Relaxed structures: ZrSi4C3Ge2

In ZrSi4C3Ge2, every Zr atom was replaced by Nb or Pb. Each began in the structure of ZrSi4C3Ge2, and the atoms and the lattice relaxed within its symmetry.

ZrSi4C3Ge2 (P3m1), unstable to distortion according to a learned potential, relaxed in PBEsol (GPAW):
{"group": "P3m1", "cell": {"a": 3.059, "c": 17.362}, "sites": [["C", "1a", 0, 0, 0.61], ["C", "1a", 0, 0, 0.9006], ["C", "1b", "1/3", "2/3", 0.7547], ["Ge", "1b", "1/3", "2/3", 0.0792], ["Ge", "1c", "2/3", "1/3", 0.3494], ["Si", "1a", 0, 0, 0.7895], ["Si", "1b", "1/3", "2/3", 0.6432], ["Si", "1b", "1/3", "2/3", 0.9358], ["Si", "1c", "2/3", "1/3", 0.2037], ["Zr", "1a", 0, 0, 0.4839]]}

PbSi4C3Ge2 (P3m1), unstable to distortion according to a learned potential, relaxed in PBEsol (GPAW):
{"group": "P3m1", "cell": {"a": 3.137, "c": 17.564}, "sites": [["C", "1a", 0, 0, 0.6252], ["C", "1a", 0, 0, 0.9095], ["C", "1b", "1/3", "2/3", 0.7663], ["Ge", "1b", "1/3", "2/3", 0.0808], ["Ge", "1c", "2/3", "1/3", 0.3122], ["Pb", "1a", 0, 0, 0.4886], ["Si", "1a", 0, 0, 0.798], ["Si", "1b", "1/3", "2/3", 0.6548], ["Si", "1b", "1/3", "2/3", 0.9409], ["Si", "1c", "2/3", "1/3", 0.1737]]}
